Relaxed structures: CdCl2

Sheets with different numbers of (0001) layers were taken from layered CdCl2, stacked as in the bulk. Each sheet stands free in vacuum, and its atoms and in-plane lattice relaxed.

A sheet of CdCl2 (R-3m), 1 layer, relaxed in PBE+D3(BJ) (VASP):
3
Lattice="3.844 0 0 -1.922 3.329 0 0 0 15.8807" pbc="T T F"
Cl 0 2.219 6.476
Cd 0 0 7.94
Cl 1.922 1.11 9.405

A sheet of CdCl2 (R-3m), 2 layers, relaxed in PBE+D3(BJ) (VASP):
6
Lattice="3.848 0 0 -1.924 3.3324 0 0 0 21.696" pbc="T T F"
Cl 0 2.222 6.437
Cd 0 0 7.899
Cl 1.924 1.111 9.352
Cl 0 0 12.344
Cd 1.924 1.111 13.797
Cl 0 2.222 15.259

A sheet of CdCl2 (R-3m), 3 layers, relaxed in PBE+D3(BJ) (VASP):
9
Lattice="3.8498 0 0 -1.9249 3.3341 0 0 0 27.5113" pbc="T T F"
Cl 0 2.223 6.418
Cd 0 0 7.879
Cl 1.925 1.111 9.332
Cl 0 0 12.305
Cd 1.925 1.111 13.756
Cl 0 2.223 15.207
Cl 1.925 1.111 18.18
Cd 0 2.223 19.632
Cl 0 0 21.093

A sheet of CdCl2 (R-3m), 5 layers, relaxed in PBE+D3(BJ) (VASP):
15
Lattice="3.8512 0 0 -1.9256 3.3353 0 0 0 39.1418" pbc="T T F"
Cl 0 2.224 6.362
Cd 0 0 7.822
Cl 1.926 1.112 9.273
Cl 0 0 12.253
Cd 1.926 1.112 13.704
Cl 0 2.224 15.154
Cl 1.926 1.112 18.121
Cd 0 2.224 19.571
Cl 0 0 21.021
Cl 0 2.224 23.988
Cd 0 0 25.438
Cl 1.926 1.112 26.889
Cl 0 0 29.868
Cd 1.926 1.112 31.32
Cl 0 2.224 32.78
